Orthorhombic Ta3NbS8 from first principles

Ta3NbS8 was modelled from NbO2 (P42/mnm) by replacing O by S, then replacing 75% of the Nb by Ta in an ordered pattern.

How was it computed?
Structure relaxed by r2SCAN in our DFT code. Relaxed separately: the hybrid HSE06 (our DFT code), PBEsol (our DFT code) and the machine-learned potential PET-OMAD-S.

Computing times, on virtual CPUs of a shared AMD EPYC server
Method | k-points | One run
r2SCAN (our DFT code) | 6×6×6 | 73 s on 1 CPU
r2SCAN (VASP) | 6×6×6 | not given
PBEsol (our DFT code) | 6×6×6 | 42 s on 1 CPU
MS1 (VASP) | 6×6×6 | not given
HSE06 (our DFT code) | 6×6×6 | 64 s on 8 CPUs
HISS (our DFT code) | 6×6×6 | 71 s on 8 CPUs
PET-OMAD-S | n/a | under 1 s on 1 CPU
One run is the wall time to compute the 12-atom cell from scratch, at fixed geometry with those k-points, plus any analysis of its bands, orbitals and charges, which differs between methods.

The formation energy's elemental references include the S8 molecule. HSE06 tends to make a metal's bands too wide and its moments too large, so a GGA is often nearer to measurement. The density of states is a broadened average over interpolated bands, and can be 20% or more from the value at the Fermi level itself.

Where are the atoms?
Orthorhombic, Immm (No. 71), with a = 6.718 Å, b = 8.493 Å, c = 8.507 Å
S 8n (0.248, 0.294, 0), 4j (1/2, 0, 0.204), 4i (0, 0, 0.204)
Ta 4e (0.248, 0, 0), 2d (0, 1/2, 0)
Nb 2c (0, 0, 1/2)

What does the calculation predict?
Property | r2SCAN | HSE06 | PBEsol | PET-OMAD-S
Formation energy (eV/atom) | −1.076 | −0.976 | −0.964 | −0.969
Volume per atom (Å³) | 20.23 | 20.03 | 19.70 | 19.53
Density of states within 0.4 eV of E_F (states/eV per atom) | 0.49 | 0.39 | 0.50 | n/a

It has no band gap in r2SCAN, and the states at the Fermi level are mainly Ta d, Nb d and S p. It has none in HSE06 or HISS either.

What is known of its stability?
At 0 K, PBEsol finds it unstable against strain.